MgCd2Zn3Se6 (Cm)

MgCd2Zn3Se6 was derived from MgCd2Zn3Te6 (Cm; itself made from CdTe by substitution) by replacing Te by Se.

Structure relaxed by HSE06 in our DFT code. Relaxed separately: r2SCAN (our DFT code) and the machine-learned potential MACE-MPA-0+D3(BJ).

Computing times, on virtual CPUs of a shared Intel Xeon server
Method | k-points | One run
HSE06 (our DFT code) | 6×6×6 | 2.5 min on 16 CPUs
r2SCAN (our DFT code) | 6×6×6 | 2.7 min on 4 CPUs
TASK (VASP) | 6×6×6 | not given
r2SCAN+D3(BJ)-ATM (our DFT code) | 6×6×6 | 2.3 min on 2 CPUs
DD-RSH-CAM (our DFT code) | 3×3×3 | 2.8 min on 2 CPUs
MACE-MPA-0+D3(BJ) | n/a | under 1 s on 1 CPU
One run is the wall time to compute the 12-atom cell from scratch, at fixed geometry with those k-points, plus any analysis of its bands, orbitals and charges, which differs between methods. One run of DD-RSH-CAM (our DFT code) leaves out the run for its permittivity.

Property | HSE06 | r2SCAN | MACE-MPA-0+D3(BJ)
Band gap (eV) | 2.01 | 1.55 | n/a
Formation energy (eV/atom) | −0.907 | −0.898 | −0.724
Volume per atom (Å³) | 25.57 | 25.28 | 25.26
Bulk modulus (GPa) | n/a | n/a | 53
Harmonic-mean electron mass (m_e) | n/a | 0.131 | n/a
Harmonic-mean hole mass (m_e) | n/a | 0.35 | n/a

In HSE06 the gap is direct. LDA in the program VASP disagrees on the band gap, giving 0.77 eV. Local-orbital PBEsol in the program GPAW disagrees on the band gap, giving 0.88 eV.

At 0 K, PBEsol in our DFT code finds no imaginary vibration at the zone centre.

The crystal is monoclinic (Cm). Its primitive cell in extended XYZ format, in Å:
12
Lattice="0 -4.1599 0 -6.942 2.0799 0.0061 -1.8838 2.0799 -10.6233" pbc="T T T"
Mg -1.263 0 -7.09
Zn -4.392 -2.08 -5.33
Zn -3.785 0 -1.769
Zn -5.054 0 -8.826
Cd -1.917 2.08 -10.582
Cd -0.649 -2.08 -3.567
Se -3.811 0 -6.634
Se -3.254 -2.08 -3.084
Se -6.205 0 -1.342
Se -4.53 2.08 -10.147
Se -7.476 0 -8.347
Se -6.825 2.08 -4.957

Mg has 4 Se at 2.54 to 2.59 Å; Zn has 4 Se at 2.46 to 2.52 Å; Cd has 4 Se at 2.62 to 2.65 Å.